Relaxed structures: BaAgBiSe3

In BaAgBiSe3, one Bi atom in 4 was replaced by Sn or Sb. All runs used one cell of 24 atoms, in which the atoms and the lattice relaxed.

BaAgBiSe3 (P21/m), relaxed in N12 (VASP):
{"group": "P2_1/m", "cell": {"a": 8.707, "b": 4.284, "c": 9.443, "beta": 104.32}, "sites": [["Ag", "2e", 0.0841, 0.75, 0.0903], ["Ba", "2e", 0.192, 0.75, 0.7516], ["Bi", "2e", 0.3255, 0.25, 0.3446], ["Se", "2e", 0.1031, 0.75, 0.3798], ["Se", "2e", 0.2413, 0.25, 0.0196], ["Se", "2e", 0.4414, 0.25, 0.6589]]}

BaAgBiSe3 (P21/m), relaxed in PBEsol+D3(BJ) (SIESTA):
{"group": "P2_1/m", "cell": {"a": 8.249, "b": 4.295, "c": 9.382, "beta": 105.64}, "sites": [["Ag", "2e", 0.0832, 0.75, 0.094], ["Ba", "2e", 0.2197, 0.75, 0.7668], ["Bi", "2e", 0.308, 0.25, 0.3529], ["Se", "2e", 0.0782, 0.75, 0.3853], ["Se", "2e", 0.2601, 0.25, 0.0289], ["Se", "2e", 0.4535, 0.25, 0.6665]]}

Sn substituting for Bi in BaAgBiSe3 (P21/m), 1 in 4, spin-polarized, relaxed in r2SCAN (our DFT code):
24
Lattice="0 -8.642 0 8.7873 0 -0.0325 -2.4093 4.321 9.1899" pbc="T T T"
Se 2.128 -7.56 0.175
Se 2.128 -3.243 0.175
Ag 0.576 -5.401 0.818
Ag 0.539 -1.08 0.78
Ba 6.428 -7.564 2.257
Ba 6.428 -3.238 2.257
Se 4.05 -1.08 3.107
Se 4.059 -5.401 3.188
Bi 2.02 -3.248 3.193
Bi 2.02 1.088 3.193
Se -0.029 -1.08 3.434
Se -0.017 -5.401 3.461
Se 6.309 -3.293 5.695
Se 6.309 1.133 5.695
Sn 4.363 -5.401 5.996
Bi 4.316 -1.08 6.001
Se 2.31 -3.247 6.053
Se 2.31 1.087 6.053
Ba -0.097 -1.08 6.848
Ba -0.089 -5.401 6.867
Ag 5.914 -3.198 8.394
Ag 5.914 1.038 8.394
Se 4.349 3.241 8.873
Se 4.298 -1.08 8.982

Sn substituting for Bi in BaAgBiSe3 (P21/m), 1 in 4, spin-polarized, relaxed in PBEsol (our DFT code):
24
Lattice="0 -8.5224 0 8.6569 0 0.0104 -2.3292 4.2612 9.0503" pbc="T T T"
Se 2.093 -7.454 0.187
Se 2.093 -3.199 0.187
Ag 0.556 -5.327 0.838
Ag 0.529 -1.065 0.812
Ba 6.37 -7.462 2.245
Ba 6.37 -3.191 2.245
Se 4.017 -1.065 3.048
Se 4.035 -5.327 3.12
Bi 2 -3.207 3.157
Bi 2 1.076 3.157
Se -0.04 -5.327 3.439
Se -0.038 -1.065 3.422
Se 6.27 -3.242 5.62
Se 6.27 1.111 5.62
Sn 4.304 -5.327 5.923
Bi 4.294 -1.065 5.928
Se 2.294 -3.213 6.017
Se 2.294 1.083 6.017
Ba -0.093 -5.327 6.779
Ba -0.087 -1.065 6.761
Ag 5.879 -3.157 8.274
Ag 5.879 1.027 8.274
Se 4.349 3.196 8.783
Se 4.293 -1.065 8.877

Sn substituting for Bi in BaAgBiSe3 (P21/m), 1 in 4, spin-polarized, relaxed in N12 (VASP):
24
Lattice="0 -8.5577 0 8.6784 0 0.0021 -2.3436 4.2789 9.1189" pbc="T T T"
Se 2.11 -7.484 0.181
Se 2.11 -3.213 0.181
Ag 0.549 -1.07 0.83
Ag 0.576 -5.349 0.863
Ba 6.396 -7.493 2.238
Ba 6.396 -3.205 2.238
Se 4.024 -1.07 3.099
Se 4.039 -5.349 3.172
Bi 2.002 -3.221 3.173
Bi 2.002 1.081 3.173
Se -0.036 -1.07 3.444
Se -0.034 -5.349 3.465
Se 6.258 -3.257 5.656
Se 6.258 1.117 5.656
Sn 4.309 -5.349 5.968
Se 2.28 -3.221 6.022
Bi 4.286 -1.07 5.974
Se 2.28 1.082 6.022
Ba -0.123 -1.07 6.825
Ba -0.122 3.209 6.842
Ag 5.896 -3.166 8.327
Ag 5.896 1.027 8.327
Se 4.363 3.209 8.839
Se 4.3 -1.07 8.938

Sn substituting for Bi in BaAgBiSe3 (P21/m), 1 in 4, spin-polarized, relaxed in PBEsol+D3(BJ) (SIESTA):
24
Lattice="0 -8.6003 0 8.1494 0 -0.1705 -2.3792 4.3001 9.0731" pbc="T T T"
Se 2.13 -7.519 0.243
Se 2.13 -3.232 0.243
Ag 0.502 -5.375 0.869
Ag 0.489 -1.075 0.858
Ba 5.731 -7.532 1.916
Ba 5.731 -3.219 1.916
Se 3.618 -1.075 2.936
Se 3.653 -5.375 3.018
Bi 1.629 -3.239 3.183
Bi 1.629 1.089 3.183
Se -0.35 -5.375 3.472
Se -0.346 -1.075 3.475
Se 6.017 -3.252 5.409
Se 6.017 1.102 5.409
Sn 4.109 -5.375 5.75
Bi 4.101 -1.075 5.737
Se 2.127 -3.265 5.982
Se 2.127 1.115 5.982
Ba -0.013 -1.075 6.911
Ba -0.05 3.225 6.925
Ag 5.373 -3.192 8.076
Ag 5.373 1.042 8.076
Se 3.786 3.225 8.593
Se 3.73 -1.075 8.669

Sb substituting for Bi in BaAgBiSe3 (P21/m), 1 in 4, relaxed in r2SCAN (our DFT code):
24
Lattice="0 -8.6287 0 8.7888 0 -0.0437 -2.4216 4.3143 9.2108" pbc="T T T"
Se 2.095 -7.545 0.179
Se 2.095 -3.241 0.179
Ag 0.511 -5.393 0.777
Ag 0.516 -1.079 0.791
Ba 6.446 -3.23 2.262
Ba 6.446 1.073 2.262
Se 4.058 -1.079 3.116
Se 4.077 -5.393 3.179
Bi 2.023 -3.24 3.174
Bi 2.023 1.083 3.174
Se -0.004 -5.393 3.463
Se 0.006 -1.079 3.479
Se 6.342 -3.255 5.694
Se 6.342 1.098 5.694
Sb 4.324 -5.393 5.981
Bi 4.365 -1.079 6.002
Se 2.334 -3.278 6.055
Se 2.334 1.121 6.055
Ba -0.093 -5.393 6.896
Ba -0.066 -1.079 6.894
Ag 5.843 -3.243 8.372
Ag 5.843 1.086 8.372
Se 4.267 -1.079 8.99
Se 4.278 3.236 8.967

Sb substituting for Bi in BaAgBiSe3 (P21/m), 1 in 4, relaxed in PBEsol (our DFT code):
24
Lattice="0 -8.5133 0 8.6473 0 -0.0028 -2.3405 4.2567 9.0709" pbc="T T T"
Se 2.056 -7.444 0.184
Se 2.056 -3.197 0.184
Ag 0.505 -5.321 0.811
Ag 0.506 -1.064 0.816
Ba 6.373 -7.455 2.245
Ba 6.373 -3.187 2.245
Se 4.04 -5.321 3.119
Bi 1.998 -3.199 3.147
Se 4.02 -1.064 3.055
Bi 1.998 1.071 3.147
Se -0.031 -5.321 3.444
Se -0.025 -1.064 3.451
Se 6.298 -3.229 5.615
Se 6.298 1.101 5.615
Sb 4.305 -5.321 5.921
Bi 4.315 -1.064 5.933
Se 2.309 -3.226 6.019
Se 2.309 1.098 6.019
Ba -0.071 -1.064 6.799
Ba -0.075 3.192 6.814
Ag 5.805 -3.193 8.251
Ag 5.805 1.064 8.251
Se 4.263 3.192 8.848
Se 4.252 -1.064 8.884

Sb substituting for Bi in BaAgBiSe3 (P21/m), 1 in 4, relaxed in N12 (VASP):
24
Lattice="0 -8.5462 0 8.6663 0 -0.0096 -2.3524 4.2731 9.1388" pbc="T T T"
Se 2.059 -7.472 0.183
Se 2.059 -3.211 0.183
Ag 0.515 -5.341 0.827
Ag 0.511 -1.068 0.829
Ba 6.41 -7.487 2.239
Ba 6.41 -3.196 2.239
Se 4.034 -1.068 3.109
Se 4.058 -5.341 3.181
Bi 2.004 -3.207 3.168
Bi 2.004 1.07 3.168
Se -0.013 -5.341 3.471
Se -0.013 -1.068 3.484
Se 6.285 -3.265 5.649
Se 6.285 1.129 5.649
Sb 4.336 -5.341 5.941
Se 2.304 -3.227 6.025
Bi 4.292 -1.068 5.985
Se 2.304 1.09 6.025
Ba -0.105 -1.068 6.864
Ba -0.09 3.205 6.886
Ag 5.798 -3.203 8.294
Ag 5.798 1.067 8.294
Se 4.251 -1.068 8.946
Se 4.271 3.205 8.913

Sb substituting for Bi in BaAgBiSe3 (P21/m), 1 in 4, relaxed in PBEsol+D3(BJ) (SIESTA):
24
Lattice="0 -8.584 0 8.1749 0 -0.1805 -2.3965 4.292 9.0895" pbc="T T T"
Se 2.089 -7.501 0.228
Se 2.089 -3.229 0.228
Ag 0.462 -5.365 0.84
Ag 0.471 -1.073 0.852
Ba 5.783 -7.515 1.943
Ba 5.783 -3.215 1.943
Se 3.653 -1.073 2.94
Se 3.678 -5.365 3.007
Bi 1.653 -3.227 3.166
Bi 1.653 1.081 3.166
Se -0.317 -5.365 3.48
Se -0.315 -1.073 3.492
Se 6.053 -3.255 5.415
Se 6.053 1.109 5.415
Bi 4.125 -1.073 5.75
Sb 4.111 -5.365 5.755
Se 2.138 -3.248 5.977
Se 2.138 1.102 5.977
Ba -0.017 -1.073 6.926
Ba -0.029 3.219 6.954
Ag 5.328 -3.222 8.061
Ag 5.328 1.076 8.061
Se 3.705 -1.073 8.678
Se 3.723 3.219 8.658
